MnGe4S2Se3 (R3m)

This crystal was built from SnGe4S2Se3 (R3m; itself made from GeSe by substitution) by replacing Sn by Mn.

The DFT code relaxed the cell in PBEsol, with the DFT code's soft PAW datasets, plane waves to 420 eV, Gaussian smearing of 0.02 eV. A copy was also relaxed with the hybrid HSE06 and the machine-learned potential PET-OMat-S.

Computing times, on virtual CPUs of a shared Intel Xeon server
Method | k-points | One run
PBEsol | 7×7×7 | 2 min on 4 CPUs
r2SCAN | 7×7×7 | 78 s on 6 CPUs
HSE06 | 4×4×4 | 3 min on 8 CPUs
PET-OMat-S | n/a | under 1 s on 1 CPU
One run is the wall time to compute the 10-atom cell from scratch, at fixed geometry with those k-points, plus any analysis of its bands, orbitals and charges, which differs between methods. Semilocal runs correct the energies, forces and stresses of HSE06 for a coarse k-mesh, and a single run's time leaves them out.

The formation energy's elemental references include antiferromagnetic fcc Mn and the S8 molecule. The HSE06 k-mesh is coarse, which can put its gap about 0.1 eV off. Bulk MnGe4S2Se3 was computed with parallel spins. At its relaxed geometry under PBEsol, the lower of two antiparallel starts ends about 45 meV per magnetic atom lower, so the moment, gap and stability given are not the ground state's.

The crystal is trigonal, R3m (No. 160, hexagonal axes), with a = 3.841 Å, c = 47.146 Å. Its sites are S 3a (0, 0, 0.7057), 3a (0, 0, 0.4996); Ge 3a (0, 0, 0.0024), 3a (0, 0, 0.7987), 3a (0, 0, 0.1956), 3a (0, 0, 0.5990); Se 3a (0, 0, 0.0985), 3a (0, 0, 0.8998), 3a (0, 0, 0.3033); Mn 3a (0, 0, 0.3973).

Property | PBEsol | HSE06 | PET-OMat-S
Band gap (eV) | 0.22 | 0.94 | n/a
Formation energy (eV/atom) | −0.263 | −0.320 | −0.255
Spin moment per atom (μB) | 0.50 | 0.50 | n/a
Volume per atom (Å³) | 20.08 | 21.56 | 21.96
Harmonic-mean electron mass (m_e) | n/a | 0.304 | n/a
Harmonic-mean hole mass (m_e) | n/a | 0.52 | n/a

The PBEsol gap is so narrow that the bands may be crossed or inverted. r2SCAN in a DFT program disagrees on the harmonic-mean electron mass, giving 0.452 m_e.

At 0 K, PBEsol finds no imaginary vibration at the zone centre, though PET-OMat-S finds it unstable against strain.